Relaxed structures: CdCl2

Biaxial strain was applied to CdCl2 in the (0001) plane. Positive strain is tensile. The atoms and the rest of the lattice relaxed, so that the only stress is the imposed one.

CdCl2 (R-3m), relaxed in PBE+D3(BJ) (GPAW):
{"group": "R-3m", "cell": {"a": 3.848, "c": 17.444}, "sites": [["Cd", "3a", 0, 0, 0], ["Cl", "6c", 0, 0, 0.2508]]}

CdCl2 (R-3m), -1.2% biaxial strain in the (0001) plane, relaxed in PBE+D3(BJ) (GPAW):
{"group": "R-3m", "cell": {"a": 3.802, "c": 17.647}, "sites": [["Cd", "3a", 0, 0, 0], ["Cl", "6c", 0, 0, 0.2503]]}

CdCl2 (R-3m), +1.2% biaxial strain in the (0001) plane, relaxed in PBE+D3(BJ) (GPAW):
{"group": "R-3m", "cell": {"a": 3.894, "c": 17.235}, "sites": [["Cd", "3a", 0, 0, 0], ["Cl", "6c", 0, 0, 0.2512]]}

CdCl2 (R-3m), +2.4% biaxial strain in the (0001) plane, relaxed in PBE+D3(BJ) (GPAW):
{"group": "R-3m", "cell": {"a": 3.94, "c": 17.023}, "sites": [["Cd", "3a", 0, 0, 0], ["Cl", "6c", 0, 0, 0.2516]]}

CdCl2 (R-3m), +2.4% biaxial strain in the (0001) plane, other dimensions held, relaxed in PBE+D3(BJ) (GPAW):
{"group": "R-3m", "cell": {"a": 3.94, "c": 17.444}, "sites": [["Cd", "3a", 0, 0, 0], ["Cl", "6c", 0, 0, 0.2532]]}
